Crystal record: Hf2TiN2O (I4/mmm)

Hf2TiN2O was derived from Zr2TiN2O (I4/mmm; itself made from ZrN by substitution) by replacing Zr by Hf.

Method
VASP relaxed the cell in PBEsol, with PBE PAW potentials (N, O, Ti_sv, Hf_pv), a 520 eV cutoff, Gaussian smearing of 0.1 eV. A copy was also relaxed with the machine-learned potential SevenNet-l3i5.

Computing times, on virtual CPUs of a shared server
Method | k-points | One run
PBEsol (VASP) | 11×11×11 | 4.4 min on 1 CPU
r2SCAN (VASP) | 11×11×11 | 3.6 min on 4 CPUs
SevenNet-l3i5 | n/a | under 1 s on 1 CPU
One run is the wall time to compute the 6-atom cell from scratch, at fixed geometry with those k-points, plus any analysis of its bands, orbitals and charges, which differs between methods.

A machine-learned potential finds that this structure, once disturbed, distorts and gains at least 21 meV per atom. The density of states is a broadened average over interpolated bands, and can be 20% or more from the value at the Fermi level itself.

Properties
Property | PBEsol | SevenNet-l3i5
Formation energy (eV/atom) | −2.123 | −1.946
Volume per atom (Å³) | 10.78 | 11.09
Bulk modulus (GPa) | n/a | 245
Density of states at E_F (states/eV per atom) | 0.46 | n/a

It has no band gap in PBEsol, and the states at the Fermi level are mainly Ti d and Hf d.

Stability
At 0 K, SevenNet-l3i5 finds it unstable, with imaginary vibration in a supercell of 24 atoms (down to 52i cm⁻¹).

Structure
The crystal is tetragonal (I4/mmm). Its primitive cell in POSCAR format:
Hf2TiN2O
1.0
0 -3.1358 0
-3.1358 0 0
1.5679 -1.5679 -6.5805
N O Ti Hf
2 1 1 2
Direct
0.1643 0.8357 0.6714
0.8357 0.1643 0.3286
0.5 0.5 0
0 0 0
0.3339 0.6661 0.3322
0.6661 0.3339 0.6678